Crystal record: YPd2Zn4 (P42/mnm)

The starting structure is a calculated one from the Alexandria database (agm005941535).

Structure relaxed by r2SCAN in our DFT code. Also run on that structure: the hybrid HSE06 (our DFT code). Relaxed separately: PBEsol (our DFT code) and the machine-learned potential PET-OMat-S.

Computing times, on virtual CPUs of a shared AMD EPYC server
Method | k-points | One run
r2SCAN (our DFT code) | 5×5×8 | 81 s on 1 CPU
r2SCAN (VASP) | 5×5×8 | not given
PBEsol (our DFT code) | 5×5×8 | 50 s on 1 CPU
TASK (VASP) | 5×5×8 | not given
r2SCAN+D3(BJ)-ATM (our DFT code) | 5×5×8 | 50 s on 1 CPU
HISS (our DFT code) | 5×5×8 | 58 s on 12 CPUs
HSE06 (our DFT code) | 5×5×8 | 57 s on 12 CPUs
PET-OMat-S | n/a | under 1 s on 1 CPU
One run is the wall time to compute the 14-atom cell from scratch, at fixed geometry with those k-points, plus any analysis of its bands, orbitals and charges, which differs between methods.

HSE06 tends to make a metal's bands too wide and its moments too large, so a GGA is often nearer to measurement. The density of states is a broadened average over interpolated bands, and can be 20% or more from the value at the Fermi level itself.

The crystal is tetragonal (P42/mnm). Its primitive cell in POSCAR format:
YPd2Zn4
1.0
7.3563 0 0
0 7.3563 0
0 0 4.2891
Zn Y Pd
8 2 4
Direct
0.1442 0.5997 0
0.8558 0.4003 0
0.9003 0.6442 0.5
0.0997 0.3558 0.5
0.6442 0.9003 0.5
0.3558 0.0997 0.5
0.4003 0.8558 0
0.5997 0.1442 0
0 0 0
0.5 0.5 0.5
0.2801 0.2801 0
0.7199 0.7199 0
0.2199 0.7801 0.5
0.7801 0.2199 0.5

Property | Method and value
Formation energy (eV/atom) | r2SCAN gives −0.569, PBEsol gives −0.535, PET-OMat-S gives −0.539
Volume per atom (Å³) | r2SCAN gives 16.58, PBEsol gives 16.27, PET-OMat-S gives 17.23
Bulk modulus (GPa) | PBEsol gives 114, PET-OMat-S gives 94
Density of states within 0.4 eV of E_F (states/eV per atom) | r2SCAN gives 0.35, HSE06 gives 0.30, PBEsol gives 0.37
Shear modulus (GPa) | PBEsol gives 30, PET-OMat-S gives 23
Debye temperature from elasticity (K) | PBEsol gives 254, PET-OMat-S gives 224
Highest phonon at Γ (cm⁻¹) | PBEsol gives 225, PET-OMat-S gives 211

It has no band gap in r2SCAN. It has none in HISS or HSE06 either.

At 0 K, PBEsol finds no imaginary vibration at the zone centre.